Relaxed structures: VBr2I

In VBr2I, one Br atom in 16 was replaced by S, Cl or Se. All runs used one cell of 32 atoms, in which the atoms and the lattice relaxed.

VBr2I (Cmcm), spin-polarized, relaxed in rVV10:
{"group": "Cmcm", "cell": {"a": 11.22, "b": 6.85, "c": 6.304}, "sites": [["Br", "8g", 0.1572, 0.1418, 0.75], ["I", "4c", 0, 0.332, 0.25], ["V", "4a", 0, 0, 0]]}

S substituting for Br in VBr2I (Cmcm), 1 in 16, spin-polarized, relaxed in r2SCAN+D3(BJ) (doubtful: the cells may be in different spin or electronic states, so their differences needn't come from the stated change):
32
Lattice="0.0152 6.9176 6.2566 -0.0152 -6.9176 6.2566 11.2912 0.0252 0" pbc="T T T"
V 0.086 -0.067 0.086
I 5.568 -1.187 1.564
S 1.552 -0.869 1.564
Br 9.514 -0.911 1.564
V 0.086 -0.067 3.043
V 5.62 -3.437 3.13
V 5.653 3.474 3.13
Br 3.895 -2.489 4.704
Br 7.384 -2.477 4.685
I 0.017 -2.257 4.674
Br 1.765 0.924 4.668
Br 9.584 0.966 4.669
I 5.651 1.229 4.698
Br 3.91 4.429 4.681
Br 7.399 4.441 4.7
I 0.032 4.661 4.711
V 0.015 0.008 6.245
V 5.638 -3.444 6.255
V 5.635 3.48 6.254
I 11.254 -4.643 7.821
Br 3.877 -4.4 7.821
Br 7.366 -4.403 7.821
I 5.657 -1.197 7.821
Br 1.765 -0.957 7.821
Br 9.58 -0.925 7.821
I 0.011 2.255 7.821
Br 3.881 2.518 7.821
Br 7.376 2.545 7.821
V 0.015 0.008 9.397
I 5.651 1.229 10.944
Br 1.765 0.924 10.974
Br 9.584 0.966 10.973

S substituting for Br in VBr2I (Cmcm), 1 in 16, spin-polarized, relaxed in rVV10:
32
Lattice="0.0126 6.8383 6.2874 -0.0126 -6.8383 6.2874 11.1804 0.021 0" pbc="T T T"
V 0.095 -0.06 0.111
I 5.478 -1.125 1.572
S 1.578 -0.908 1.572
Br 9.361 -0.897 1.572
V 0.095 -0.06 3.033
V 5.569 -3.401 3.138
Br 3.806 -2.456 4.725
Br 7.328 -2.413 4.707
I -0.001 -2.267 4.696
Br 1.788 0.921 4.693
Br 9.469 0.987 4.716
I 5.622 1.163 4.719
Br 3.819 4.383 4.706
Br 7.34 4.425 4.724
I 0.012 4.572 4.735
V 5.583 -3.407 6.29
V 0.012 0.007 6.313
V 5.581 3.437 6.293
I 11.155 -4.531 7.859
Br 3.822 -4.392 7.859
Br 7.349 -4.369 7.859
I 5.58 -1.132 7.859
Br 1.768 -0.999 7.859
Br 9.417 -0.942 7.859
I 0.038 2.29 7.859
Br 3.83 2.438 7.859
Br 7.363 2.5 7.859
V 5.583 -3.407 9.428
V 0.012 0.007 9.406
Br 1.788 0.921 11.026
Br 9.469 0.987 11.002
I 5.622 1.163 10.999

Cl substituting for Br in VBr2I (Cmcm), 1 in 16, spin-polarized, relaxed in r2SCAN+D3(BJ) (doubtful: the cells may be in different spin or electronic states, so their differences needn't come from the stated change):
32
Lattice="0.0115 6.928 6.2639 -0.0115 -6.928 6.2639 11.3089 0.0191 0" pbc="T T T"
V 11.306 0.013 0.014
I 5.576 -1.197 1.566
Cl 1.566 -0.898 1.566
Br 9.519 -0.915 1.566
V 5.642 -3.447 3.126
V 11.306 0.013 3.118
Br 3.885 -2.514 4.705
Br 7.37 -2.475 4.692
I 11.299 -2.239 4.676
Br 1.783 0.92 4.67
Br 9.597 0.983 4.704
I 5.692 1.233 4.7
Br 3.897 4.414 4.691
Br 7.382 4.453 4.704
I 11.31 4.689 4.72
V 5.653 -3.451 6.269
V 0.024 -0.013 6.253
V 5.653 3.481 6.27
I 0.007 -4.675 7.83
Br 3.925 -4.427 7.83
Br 7.42 -4.395 7.83
I 5.637 -1.201 7.83
Br 1.742 -0.986 7.83
Br 9.572 -0.933 7.83
I 0.058 2.233 7.83
Br 3.932 2.494 7.83
Br 7.427 2.549 7.83
V 5.653 -3.451 9.391
V 0.024 -0.013 9.407
Br 1.783 0.92 10.989
Br 9.597 0.983 10.955
I 5.692 1.233 10.96

Cl substituting for Br in VBr2I (Cmcm), 1 in 16, spin-polarized, relaxed in rVV10:
32
Lattice="0.0132 6.8432 6.2962 -0.0132 -6.8432 6.2962 11.1894 0.0219 0" pbc="T T T"
V 0.001 -0.005 0.057
I 5.521 -1.128 1.574
Cl 1.618 -0.913 1.574
Br 9.386 -0.947 1.574
V 0.001 -0.005 3.091
Br 3.825 -2.45 4.731
Br 7.342 -2.431 4.715
I 0.007 -2.265 4.705
Br 1.77 0.937 4.697
Br 9.463 0.986 4.725
I 5.614 1.165 4.725
Br 3.838 4.393 4.713
Br 7.355 4.412 4.73
I 0.02 4.578 4.74
V 5.594 -3.411 6.307
V 0.023 -0.006 6.332
V 5.591 3.438 6.308
I -0.006 -4.55 7.87
Br 3.83 -4.394 7.87
Br 7.363 -4.382 7.87
I 5.599 -1.133 7.87
Br 1.793 -0.993 7.87
Br 9.431 -0.955 7.87
I 0.036 2.28 7.87
Br 3.832 2.448 7.87
Br 7.37 2.484 7.87
V 5.594 -3.411 9.433
V 0.023 -0.006 9.409
V 5.591 3.438 9.432
Br 1.77 0.937 11.043
Br 9.463 0.986 11.015
I 5.614 1.165 11.015

Se substituting for Br in VBr2I (Cmcm), 1 in 16, spin-polarized, relaxed in r2SCAN+D3(BJ) (doubtful: the cells may be in different spin or electronic states, so their differences needn't come from the stated change):
32
Lattice="0.0066 6.9096 6.2685 -0.0066 -6.9096 6.2685 11.3065 0.0109 0" pbc="T T T"
V 0.072 -0.061 0.071
I 5.612 -1.191 1.567
Se 1.687 -0.96 1.567
Br 9.539 -0.926 1.567
V 5.638 -3.443 3.136
V 0.072 -0.061 3.064
V 5.654 3.461 3.136
Br 3.908 -2.491 4.709
Br 7.396 -2.485 4.697
I 0.005 -2.251 4.7
Br 1.752 0.938 4.693
Br 9.584 0.958 4.684
I 5.65 1.218 4.705
Br 3.915 4.418 4.694
Br 7.403 4.424 4.705
I 0.012 4.659 4.702
V 5.647 -3.448 6.267
V 0.001 0.02 6.261
V 5.644 3.467 6.267
I 11.286 -4.662 7.836
Br 3.885 -4.402 7.836
Br 7.376 -4.406 7.836
I 5.66 -1.202 7.836
Br 1.752 -0.943 7.836
Br 9.583 -0.931 7.836
I 11.301 2.283 7.836
Br 3.887 2.512 7.836
Br 7.38 2.523 7.836
V 0.001 0.02 9.41
Br 1.752 0.938 10.978
Br 9.584 0.958 10.987
I 5.65 1.218 10.966

Se substituting for Br in VBr2I (Cmcm), 1 in 16, spin-polarized, relaxed in rVV10:
32
Lattice="0.0026 6.8362 6.3042 -0.0026 -6.8362 6.3042 11.2023 0.0043 0" pbc="T T T"
V 0.081 -0.042 0.101
I 5.538 -1.155 1.576
Se 1.715 -0.989 1.576
Br 9.393 -0.907 1.576
V 0.081 -0.042 3.051
V 5.592 -3.421 3.191
V 5.598 3.413 3.192
Br 3.81 -2.458 4.733
Br 7.362 -2.427 4.724
I 11.192 -2.246 4.724
Br 1.769 0.944 4.723
Br 9.479 0.978 4.73
I 5.621 1.132 4.73
Br 3.812 4.378 4.724
Br 7.364 4.41 4.732
I 11.195 4.59 4.733
V 5.596 -3.423 6.265
V 11.201 0.026 6.342
V 5.595 3.415 6.266
I 11.189 -4.545 7.88
Br 3.847 -4.395 7.88
Br 7.346 -4.375 7.88
I 5.587 -1.162 7.88
Br 1.761 -0.981 7.88
Br 9.424 -0.951 7.88
I 0.013 2.309 7.88
Br 3.853 2.439 7.88
Br 7.354 2.479 7.88
V 11.201 0.026 9.419
Br 1.769 0.944 11.038
Br 9.479 0.978 11.03
I 5.621 1.132 11.03
